Relaxed structures: TaN

In TaN, every Ta atom was replaced by V, Zr or Nb. Each began in the structure of TaN, and the atoms and the lattice relaxed within its symmetry.

VN (P63/mmc), relaxed in r2SCAN (VASP):
{"group": "P6_3/mmc", "cell": {"a": 2.749, "c": 5.268}, "sites": [["N", "2c", "1/3", "2/3", 0.25], ["V", "2a", 0, 0, 0]]}

VN (P63/mmc), relaxed in LDA (GPAW):
{"group": "P6_3/mmc", "cell": {"a": 2.699, "c": 5.225}, "sites": [["N", "2c", "1/3", "2/3", 0.25], ["V", "2a", 0, 0, 0]]}

VN (P63/mmc), relaxed in r2SCAN+rVV10 (VASP):
{"group": "P6_3/mmc", "cell": {"a": 2.745, "c": 5.271}, "sites": [["N", "2c", "1/3", "2/3", 0.25], ["V", "2a", 0, 0, 0]]}

ZrN (P63/mmc), relaxed in LDA (GPAW):
{"group": "P6_3/mmc", "cell": {"a": 3.139, "c": 5.595}, "sites": [["N", "2c", "1/3", "2/3", 0.25], ["Zr", "2a", 0, 0, 0]]}

ZrN (P63/mmc), relaxed in r2SCAN+rVV10 (VASP):
{"group": "P6_3/mmc", "cell": {"a": 3.199, "c": 5.638}, "sites": [["N", "2c", "1/3", "2/3", 0.25], ["Zr", "2a", 0, 0, 0]]}

NbN (P63/mmc), relaxed in LDA (GPAW):
{"group": "P6_3/mmc", "cell": {"a": 2.881, "c": 5.759}, "sites": [["N", "2c", "1/3", "2/3", 0.25], ["Nb", "2a", 0, 0, 0]]}

NbN (P63/mmc), relaxed in r2SCAN+rVV10 (VASP):
{"group": "P6_3/mmc", "cell": {"a": 2.942, "c": 5.885}, "sites": [["N", "2c", "1/3", "2/3", 0.25], ["Nb", "2a", 0, 0, 0]]}

ZrN (P63/mmc), held on the lattice of TaN, relaxed in r2SCAN (VASP):
{"group": "P6_3/mmc", "cell": {"a": 2.907, "c": 5.901}, "sites": [["N", "2c", "1/3", "2/3", 0.25], ["Zr", "2a", 0, 0, 0]]}

ZrN (P63/mmc), held on the lattice of TaN, relaxed in PBEsol (VASP):
{"group": "P6_3/mmc", "cell": {"a": 2.893, "c": 5.864}, "sites": [["N", "2c", "1/3", "2/3", 0.25], ["Zr", "2a", 0, 0, 0]]}

ZrN (P63/mmc), held on the lattice of TaN, relaxed in LDA (GPAW):
{"group": "P6_3/mmc", "cell": {"a": 2.87, "c": 5.81}, "sites": [["N", "2c", "1/3", "2/3", 0.25], ["Zr", "2a", 0, 0, 0]]}

ZrN (P63/mmc), held on the lattice of TaN, relaxed in r2SCAN+rVV10 (VASP):
{"group": "P6_3/mmc", "cell": {"a": 2.902, "c": 5.896}, "sites": [["N", "2c", "1/3", "2/3", 0.25], ["Zr", "2a", 0, 0, 0]]}
